Relaxed structures: TiSi3C4

In TiSi3C4, one Si atom in 12 (site 1 of 3) was replaced by Al, In or Sb. All runs used one cell of 32 atoms, in which the atoms and the lattice relaxed.

Al substituting for Si (site 1 of 3) in TiSi3C4 (P3m1), 1 in 12, relaxed in PBE (VASP):
{"group": "P3m1", "cell": {"a": 6.294, "c": 10.514}, "sites": [["Al", "1a", 0, 0, 0.4358], ["C", "1a", 0, 0, 0.2474], ["C", "1b", "1/3", "2/3", 0.0151], ["C", "1b", "1/3", "2/3", 0.4964], ["C", "1c", "2/3", "1/3", 0.7417], ["C", "3d", 0.1669, 0.3338, 0.7361], ["C", "3d", 0.3324, 0.1662, 0.0139], ["C", "3d", 0.3482, 0.1741, 0.5011], ["C", "3d", 0.5001, 0.0003, 0.2546], ["Si", "1b", "1/3", "2/3", 0.1953], ["Si", "1b", "1/3", "2/3", 0.6795], ["Si", "3d", 0.3318, 0.1659, 0.1941], ["Si", "3d", 0.3351, 0.1675, 0.6811], ["Si", "3d", 0.5005, 0.0011, 0.4368], ["Ti", "1c", "2/3", "1/3", 0.9376], ["Ti", "3d", 0.1667, 0.3335, 0.9355]]}

In substituting for Si (site 1 of 3) in TiSi3C4 (P3m1), 1 in 12, relaxed in PBE (VASP):
{"group": "P3m1", "cell": {"a": 6.339, "c": 10.571}, "sites": [["C", "1a", 0, 0, 0.234], ["C", "1b", "1/3", "2/3", 0.015], ["C", "1b", "1/3", "2/3", 0.4959], ["C", "1c", "2/3", "1/3", 0.7467], ["C", "3d", 0.167, 0.3339, 0.7359], ["C", "3d", 0.3321, 0.166, 0.0114], ["C", "3d", 0.3694, 0.1847, 0.5066], ["C", "3d", 0.5004, 0.0009, 0.254], ["In", "1a", 0, 0, 0.4369], ["Si", "1b", "1/3", "2/3", 0.195], ["Si", "1b", "1/3", "2/3", 0.6795], ["Si", "3d", 0.3339, 0.1669, 0.1905], ["Si", "3d", 0.3379, 0.1689, 0.6849], ["Si", "3d", 0.5007, 0.0014, 0.437], ["Ti", "1c", "2/3", "1/3", 0.9389], ["Ti", "3d", 0.1671, 0.3341, 0.9351]]}

Sb substituting for Si (site 1 of 3) in TiSi3C4 (P3m1), 1 in 12, relaxed in PBE (VASP):
{"group": "P3m1", "cell": {"a": 6.331, "c": 10.58}, "sites": [["C", "1a", 0, 0, 0.239], ["C", "1b", "1/3", "2/3", 0.0162], ["C", "1b", "1/3", "2/3", 0.4957], ["C", "1c", "2/3", "1/3", 0.7404], ["C", "3d", 0.1668, 0.3336, 0.7347], ["C", "3d", 0.3335, 0.1668, 0.0134], ["C", "3d", 0.3592, 0.1796, 0.5032], ["C", "3d", 0.5002, 0.0005, 0.255], ["Sb", "1a", 0, 0, 0.438], ["Si", "1b", "1/3", "2/3", 0.1936], ["Si", "1b", "1/3", "2/3", 0.6807], ["Si", "3d", 0.0002, 0.5001, 0.4365], ["Si", "3d", 0.3364, 0.1682, 0.6868], ["Si", "3d", 0.3389, 0.1694, 0.1891], ["Ti", "1c", "2/3", "1/3", 0.9379], ["Ti", "3d", 0.1672, 0.3344, 0.9369]]}
